Relaxed structures: ZrTiO4

In ZrTiO4, one Ti atom in 5 was replaced by Si or Nb. All runs used one cell of 30 atoms, in which the atoms and the lattice relaxed.

Si substituting for Ti in ZrTiO4 (I-4m2), 1 in 5, relaxed in PBE (GPAW):
{"group": "I-4", "cell": {"a": 8.694, "c": 10.14}, "sites": [["O", "4e", 0, 0, 0.3236], ["O", "4f", 0, 0.5, 0.0383], ["O", "8g", 0.0944, 0.8087, 0.5261], ["O", "8g", 0.0982, 0.2963, 0.1984], ["O", "8g", 0.1, 0.8004, 0.9605], ["O", "8g", 0.1074, 0.3021, 0.8084], ["Si", "2b", 0, 0, 0.5], ["Ti", "8g", 0.1146, 0.3035, 0.004], ["Zr", "2c", 0, 0.5, 0.25], ["Zr", "8g", 0.0943, 0.8017, 0.7514]]}

Nb substituting for Ti in ZrTiO4 (I-4m2), 1 in 5, spin-polarized, relaxed in PBE (GPAW):
{"group": "I-4", "cell": {"a": 8.806, "c": 10.251}, "sites": [["Nb", "2b", 0, 0, 0.5], ["O", "4e", 0, 0, 0.3006], ["O", "4f", 0, 0.5, 0.0371], ["O", "8g", 0.0981, 0.8025, 0.5405], ["O", "8g", 0.0993, 0.3005, 0.8051], ["O", "8g", 0.1004, 0.7992, 0.9634], ["O", "8g", 0.1006, 0.301, 0.1943], ["Ti", "8g", 0.093, 0.2998, 0.9997], ["Zr", "2c", 0, 0.5, 0.25], ["Zr", "8g", 0.102, 0.798, 0.753]]}
